Monoclinic In3GaAs3Bi from first principles

In3GaAs3Bi was built from In3GaAs3Sb (Cm; itself made from InAs by substitution) by replacing Sb by Bi.

The geometry is from r2SCAN (VASP, 450 eV cutoff) under symmetry constraints. Values from PBEsol (VASP) and the machine-learned potential PET-MAD-S 1.6+D3(BJ) follow a separate relaxation.

Computing times, on virtual CPUs of a shared Intel Xeon server
Method | k-points | One run
r2SCAN (VASP) | 6×6×4 | not given
PBEsol (VASP) | 6×6×4 | not given
r2SCAN+D3(BJ) (GPAW) | 6×6×4 | 7.8 min on 8 CPUs
TASK (GPAW) | 6×6×4 | 11 min on 2 CPUs
PET-MAD-S 1.6+D3(BJ) | n/a | under 1 s on 1 CPU
One run is the wall time to compute the 8-atom cell from scratch, at fixed geometry with those k-points, plus any analysis of its bands, orbitals and charges, which differs between methods.

Optical values are for the mean permittivity over polarisations, from direct transitions, broadened by 0.1 eV or more, and lack excitons, local fields and phonons. They have a k-mesh of their own (10×10×6), which can leave them a few per cent off. In tests on known crystals, the index and extinction at 193 nm were typically 0.1 off, and at times 0.6.

data_In3GaAs3Bi
_symmetry_space_group_name_H-M 'Cm'
_symmetry_Int_Tables_number 8
_cell_length_a 14.539
_cell_length_b 4.342
_cell_length_c 7.548
_cell_angle_alpha 90
_cell_angle_beta 99.93
_cell_angle_gamma 90
loop_
_atom_site_label
_atom_site_fract_x
_atom_site_fract_y
_atom_site_fract_z
Ga1 0.5485 0 0.1845
As1 0.0029 0 0.0084
As2 0.5039 0 0.4927
As3 0.2525 0 0.7522
In1 0.0665 0 0.6874
In2 0.8182 0 0.9267
In3 0.3195 0 0.4542
Bi1 0.7381 0 0.2439

Formation energy (eV/atom): r2SCAN gives −0.259, PBEsol gives −0.100, PET-MAD-S 1.6+D3(BJ) gives −0.245
Volume per atom (Å³): r2SCAN gives 29.33, PBEsol gives 29.03, PET-MAD-S 1.6+D3(BJ) gives 28.78
Reflectance at 589 nm (%): r2SCAN gives 38.5, PBEsol gives 39.5
Refractive index at 589 nm: r2SCAN gives 3.60, PBEsol gives 3.70
Extinction coefficient at 193 nm: r2SCAN gives 2.28, PBEsol gives 2.17
Bulk modulus (GPa): PET-MAD-S 1.6+D3(BJ) gives 51

It has no band gap in r2SCAN. The tight-binding model GFN1-xTB has no result, as it failed a test of convergence.

At 0 K, PET-MAD-S 1.6+D3(BJ) finds no imaginary vibration in a supercell of 64 atoms.